Relaxed structures: MgPbGe2N4

Hydrostatic pressure was applied to MgPbGe2N4. The atoms and the lattice relaxed at each pressure.

MgPbGe2N4 (Cm), unstable to distortion according to a learned potential, relaxed in PBE (VASP):
{"group": "Cm", "cell": {"a": 9.289, "b": 5.672, "c": 5.262, "beta": 123.97}, "sites": [["Ge", "2a", 0.114, 0.5, 0.6213], ["Ge", "2a", 0.3747, 0, 0.8736], ["Mg", "2a", 0.1732, 0, 0.1001], ["N", "2a", 0.0937, 0.5, 0.2487], ["N", "2a", 0.3892, 0, 0.5398], ["N", "4b", 0.2426, 0.2487, 0.8894], ["Pb", "2a", 0.3699, 0.5, 0.3377]]}

MgPbGe2N4 (Cm), at 2 GPa, relaxed in PBE (VASP):
{"group": "Cm", "cell": {"a": 9.19, "b": 5.636, "c": 5.231, "beta": 123.89}, "sites": [["Ge", "2a", 0.1142, 0.5, 0.6208], ["Ge", "2a", 0.3748, 0, 0.8736], ["Mg", "2a", 0.1691, 0, 0.0982], ["N", "2a", 0.0954, 0.5, 0.2488], ["N", "2a", 0.3876, 0, 0.537], ["N", "4b", 0.243, 0.2491, 0.8909], ["Pb", "2a", 0.3728, 0.5, 0.3397]]}

MgPbGe2N4 (Cm), at 4 GPa, relaxed in PBE (VASP):
{"group": "Cm", "cell": {"a": 9.099, "b": 5.603, "c": 5.204, "beta": 123.82}, "sites": [["Ge", "2a", 0.1144, 0.5, 0.6204], ["Ge", "2a", 0.3749, 0, 0.8736], ["Mg", "2a", 0.1652, 0, 0.0965], ["N", "2a", 0.097, 0.5, 0.249], ["N", "2a", 0.386, 0, 0.5344], ["N", "4b", 0.2434, 0.2495, 0.8923], ["Pb", "2a", 0.3755, 0.5, 0.3415]]}

MgPbGe2N4 (Cm), at 8 GPa, relaxed in PBE (VASP):
{"group": "Cm", "cell": {"a": 8.934, "b": 5.548, "c": 5.156, "beta": 123.7}, "sites": [["Ge", "2a", 0.1148, 0.5, 0.6196], ["Ge", "2a", 0.3753, 0, 0.8736], ["Mg", "2a", 0.1584, 0, 0.0933], ["N", "2a", 0.0998, 0.5, 0.2495], ["N", "2a", 0.3831, 0, 0.5296], ["N", "4b", 0.2442, 0.2503, 0.8949], ["Pb", "2a", 0.3803, 0.5, 0.3447]]}
